Relaxed structures: AlGa3O6

A uniaxial stress strained AlGa3O6 along [001]. Positive strain is tensile. Indices refer to the conventional cell of the ordered crystal (Cm). The atoms and the rest of the lattice relaxed, so that the only stress is the imposed one.

AlGa3O6 (Cm), -1% uniaxial strain along [001], relaxed in PBE (VASP):
{"group": "Cm", "cell": {"a": 12.371, "b": 3.039, "c": 5.78, "beta": 103.65}, "sites": [["Al", "2a", 0.1594, 0.5, 0.3146], ["Ga", "2a", 0.0917, 0, 0.7971], ["Ga", "2a", 0.3404, 0, 0.6838], ["Ga", "2a", 0.4136, 0.5, 0.2084], ["O", "2a", 0.0024, 0.5, 0.2596], ["O", "2a", 0.0028, 0.5, 0.7419], ["O", "2a", 0.1618, 0, 0.1172], ["O", "2a", 0.1719, 0, 0.5558], ["O", "2a", 0.322, 0.5, 0.4283], ["O", "2a", 0.334, 0.5, 0.8933]]}

AlGa3O6 (Cm), +1% uniaxial strain along [001], relaxed in PBE (VASP):
{"group": "Cm", "cell": {"a": 12.247, "b": 3.041, "c": 5.897, "beta": 104.32}, "sites": [["Al", "2a", 0.1586, 0.5, 0.3154], ["Ga", "2a", 0.0952, 0, 0.8], ["Ga", "2a", 0.3414, 0, 0.6829], ["Ga", "2a", 0.4104, 0.5, 0.2055], ["O", "2a", 0.0003, 0.5, 0.2582], ["O", "2a", 0.0051, 0.5, 0.7434], ["O", "2a", 0.162, 0, 0.1199], ["O", "2a", 0.1714, 0, 0.5547], ["O", "2a", 0.3226, 0.5, 0.4296], ["O", "2a", 0.3331, 0.5, 0.8904]]}

AlGa3O6 (Cm), +2% uniaxial strain along [001], relaxed in PBE (VASP):
{"group": "Cm", "cell": {"a": 12.183, "b": 3.041, "c": 5.955, "beta": 104.63}, "sites": [["Al", "2a", 0.3418, 0, 0.6843], ["Ga", "2a", 0.0912, 0, 0.796], ["Ga", "2a", 0.1582, 0.5, 0.3175], ["Ga", "2a", 0.403, 0.5, 0.1984], ["O", "2a", 0.0008, 0.5, 0.7427], ["O", "2a", 0.1675, 0, 0.1109], ["O", "2a", 0.1771, 0, 0.5697], ["O", "2a", 0.3289, 0.5, 0.446], ["O", "2a", 0.3378, 0.5, 0.8789], ["O", "2a", 0.4937, 0, 0.2556]]}

AlGa3O6 (Cm), +2% uniaxial strain along [001], other dimensions held, relaxed in PBE (VASP):
{"group": "Cm", "cell": {"a": 12.324, "b": 3.04, "c": 5.955, "beta": 104.26}, "sites": [["Al", "2a", 0.1581, 0.5, 0.3158], ["Ga", "2a", 0.0954, 0, 0.8008], ["Ga", "2a", 0.3416, 0, 0.6821], ["Ga", "2a", 0.4101, 0.5, 0.2047], ["O", "2a", 0.0055, 0.5, 0.7432], ["O", "2a", 0.1608, 0, 0.1201], ["O", "2a", 0.1717, 0, 0.5557], ["O", "2a", 0.3222, 0.5, 0.4285], ["O", "2a", 0.3345, 0.5, 0.89], ["O", "2a", 0.4999, 0, 0.259]]}
